Relaxed structures: Pd4ZnO8

In Pd4ZnO8, every Zn atom was replaced by Cd or Hg. Each began in the structure of Pd4ZnO8, and the atoms and the lattice relaxed within its symmetry.

Pd4CdO8 (R-3m), unstable to distortion according to a learned potential, relaxed in PBEsol (VASP):
{"group": "R-3m", "cell": {"a": 6.145, "c": 16.339}, "sites": [["Cd", "3a", 0, 0, 0], ["O", "6c", 0, 0, 0.2267], ["O", "18h", 0.0221, 0.511, 0.7694], ["Pd", "3b", 0, 0, 0.5], ["Pd", "9d", 0, 0.5, 0.5]]}

Pd4HgO8 (R-3m), relaxed in PBEsol (VASP):
{"group": "R-3m", "cell": {"a": 6.139, "c": 17.372}, "sites": [["Hg", "3a", 0, 0, 0], ["O", "6c", 0, 0, 0.2226], ["O", "18h", 0.0138, 0.5069, 0.775], ["Pd", "3b", 0, 0, 0.5], ["Pd", "9d", 0, 0.5, 0.5]]}

Pd4HgO8 (R-3m), held on the lattice of Pd4ZnO8, relaxed in r2SCAN (VASP):
{"group": "R-3m", "cell": {"a": 6.158, "c": 14.8}, "sites": [["Hg", "3a", 0, 0, 0], ["O", "6c", 0, 0, 0.2328], ["O", "18h", 0.0023, 0.5011, 0.7662], ["Pd", "3b", 0, 0, 0.5], ["Pd", "9d", 0, 0.5, 0.5]]}

Pd4HgO8 (R-3m), held on the lattice of Pd4ZnO8, relaxed in PBEsol (VASP):
{"group": "R-3m", "cell": {"a": 6.132, "c": 14.828}, "sites": [["Hg", "3a", 0, 0, 0], ["O", "6c", 0, 0, 0.2322], ["O", "18h", 0.0027, 0.5014, 0.7668], ["Pd", "3b", 0, 0, 0.5], ["Pd", "9d", 0, 0.5, 0.5]]}
